Relaxed structures: Ag3PS4

In Ag3PS4, one Ag atom in 12 (site 1 of 2) was replaced by Ge or Se. All runs used one cell of 32 atoms, in which the atoms and the lattice relaxed.

Ge substituting for Ag (site 1 of 2) in Ag3PS4 (Pmn21), 1 in 12, relaxed in r2SCAN:
32
Lattice="0 -6.5531 6.3359 0 6.8615 6.6532 -7.9301 0.1542 6.4946" pbc="T T T"
S 0 -0.643 2.612
P 0 1.195 3.516
S 0 -4.62 5.418
S 0 0.949 5.607
S -2.557 -2.161 5.885
S -3.975 0.898 5.911
Ge 0 -1.446 6.399
P -4.128 -1.035 6.594
Ag -1.918 2.284 6.743
Ag 0 6.435 6.682
Ag -2.084 -4.593 6.921
Ag -5.846 2.115 7.079
S 0 -0.611 8.533
S -3.994 -1.129 8.637
S -3.936 5.578 8.796
S -1.695 2.487 9.252
S -1.724 -4.344 9.374
S -6.206 2.363 9.533
Ag -4.177 -5.618 9.687
Ag -3.753 1.089 9.845
Ag -1.754 -1.751 9.889
Ag -6.021 -1.849 9.982
Ag -6.177 4.956 10.048
P 0 1.552 10.059
Ag -1.909 4.859 10.141
S -5.373 -2.006 12.38
S -2.014 -1.719 12.417
S -3.955 1.053 12.405
S -5.916 4.988 12.576
P -3.802 -0.881 13.089
Ag -6.013 2.438 13.238
S -6.235 2.641 15.746

Ge substituting for Ag (site 1 of 2) in Ag3PS4 (Pmn21), 1 in 12, relaxed in PBEsol:
32
Lattice="0 -6.4326 6.2856 0 6.6725 6.5354 -7.8231 0.12 6.4105" pbc="T T T"
S 0 -0.679 2.546
P 0 1.161 3.468
S 0 -4.446 5.358
S 0 0.902 5.56
S -2.515 -2.176 5.812
S -3.91 0.918 5.852
Ge 0 -1.516 6.29
P -4.081 -1.024 6.52
Ag -1.852 2.246 6.629
Ag 0 6.317 6.556
Ag -1.995 -4.537 6.852
Ag -5.828 2.016 6.977
S 0 -0.606 8.488
S -3.966 -1.165 8.57
S -3.857 5.388 8.695
S -1.698 2.343 9.097
S -1.748 -4.276 9.272
S -6.075 2.277 9.397
Ag -4.11 -5.548 9.64
Ag -1.773 -1.752 9.743
Ag -3.713 1.004 9.765
Ag -5.976 -1.881 9.879
P 0 1.365 9.881
Ag -6.05 4.801 9.868
Ag -1.847 4.672 10.004
S -5.308 -2.056 12.223
S -1.942 -1.724 12.235
S -3.913 1.038 12.263
S -5.881 4.829 12.359
P -3.742 -0.904 12.93
Ag -5.971 2.366 13.039
S -6.125 2.463 15.507

Se substituting for Ag (site 1 of 2) in Ag3PS4 (Pmn21), 1 in 12, spin-polarized, relaxed in r2SCAN:
32
Lattice="-0.0436 -6.7319 6.4107 0.1755 6.8163 6.5001 -7.8785 -0.0801 6.3782" pbc="T T T"
S -0.279 -0.402 2.44
P -0.06 1.379 3.473
Ag -1.954 -1.935 3.641
S 0.014 1.052 5.48
S -4.087 0.726 5.956
S -2.173 -2.024 6.118
S -1.697 4.666 6.105
P -3.97 -1.231 6.641
Ag -1.995 2.059 6.678
Ag -2.298 -4.456 6.879
S -4.222 -1.335 8.684
S -3.89 5.445 8.667
S -0.075 -0.425 8.922
S -1.677 2.453 9.184
S -6.184 2.227 9.251
S -1.815 -4.289 9.361
Ag -6.68 -2.208 9.73
Ag -3.847 -5.871 9.804
Ag -3.605 0.86 9.787
P -0.015 1.391 9.833
Ag -1.954 -1.754 9.943
Ag -6.218 4.739 9.893
S -0.161 1.371 11.881
S -4.675 -2.485 11.958
S -5.32 4.446 12.283
S -3.788 0.74 12.37
Se -6.752 -2.128 12.481
Ag -7.306 5.797 12.817
P -3.472 -1.144 13.109
Ag -5.967 2.036 13.133
Ag -6.295 -4.769 13.183
S -6.111 2.214 15.649

Se substituting for Ag (site 1 of 2) in Ag3PS4 (Pmn21), 1 in 12, spin-polarized, relaxed in PBEsol:
32
Lattice="-0.0059 -6.6403 6.3417 0.1464 6.7108 6.4176 -7.6911 -0.0489 6.2961" pbc="T T T"
S -0.26 -0.461 2.386
P -0.049 1.327 3.409
Ag -1.899 -1.977 3.567
S -0.23 -5.346 5.38
S 0.024 0.997 5.436
S -3.946 0.767 5.872
S -2.061 -2.019 6.01
S -1.671 4.554 5.99
P -3.853 -1.198 6.562
Ag -1.893 2.063 6.614
Ag -2.17 -4.392 6.778
S -4.108 -1.33 8.613
S -3.803 5.411 8.619
S -0.052 -0.492 8.824
S -5.967 2.21 9.114
S -1.694 2.362 9.086
S -1.767 -4.24 9.223
Ag -3.821 -5.702 9.688
Ag -6.503 -2.174 9.678
Ag -3.652 0.862 9.705
P -0.002 1.331 9.737
Ag -6.039 4.658 9.743
Ag -1.917 -1.756 9.838
S -4.614 -2.462 11.833
S -5.248 4.39 12.114
S -3.704 0.766 12.22
Se -6.709 -1.945 12.326
Ag -7.191 5.73 12.652
Ag -5.997 -4.533 12.986
P -3.393 -1.125 12.968
Ag -5.821 2.06 12.951
S -5.926 2.214 15.422
